Relaxed structures: ZnAl2S4

A uniaxial stress strained ZnAl2S4 along [110]. Positive strain is tensile. Indices refer to the conventional cell of the ordered crystal (Fd-3m). The atoms and the rest of the lattice relaxed, so that the only stress is the imposed one.

ZnAl2S4 (Fd-3m), -0.8% uniaxial strain along [110], relaxed in PBE (GPAW):
{"group": "Imma", "cell": {"a": 7.078, "b": 7.132, "c": 10.139}, "sites": [["Al", "4a", 0, 0, 0], ["Al", "4c", 0.25, 0.25, 0.25], ["S", "8h", 0, 0.0185, 0.2397], ["S", "8i", 0.2317, 0.25, 0.0102], ["Zn", "4e", 0, 0.25, 0.6257]]}

ZnAl2S4 (Fd-3m), +0.8% uniaxial strain along [110], relaxed in PBE (GPAW):
{"group": "Imma", "cell": {"a": 7.139, "b": 7.192, "c": 10.043}, "sites": [["Al", "4a", 0, 0, 0], ["Al", "4d", 0.25, 0.25, 0.75], ["S", "8h", 0, 0.0201, 0.759], ["S", "8i", 0.2301, 0.25, 0.9911], ["Zn", "4e", 0, 0.25, 0.3744]]}

ZnAl2S4 (Fd-3m), +1.6% uniaxial strain along [110], relaxed in PBE (GPAW):
{"group": "Imma", "cell": {"a": 7.142, "b": 7.25, "c": 9.996}, "sites": [["Al", "4a", 0, 0, 0], ["Al", "4d", 0.25, 0.25, 0.75], ["S", "8h", 0, 0.0209, 0.7585], ["S", "8i", 0.2295, 0.25, 0.9919], ["Zn", "4e", 0, 0.25, 0.3738]]}

ZnAl2S4 (Fd-3m), +1.6% uniaxial strain along [110], other dimensions held, relaxed in PBE (GPAW):
{"group": "Imma", "cell": {"a": 7.135, "b": 7.25, "c": 10.091}, "sites": [["Al", "4a", 0, 0, 0], ["Al", "4d", 0.25, 0.25, 0.75], ["S", "8h", 0, 0.0204, 0.7594], ["S", "8i", 0.2301, 0.25, 0.991], ["Zn", "4e", 0, 0.25, 0.3737]]}
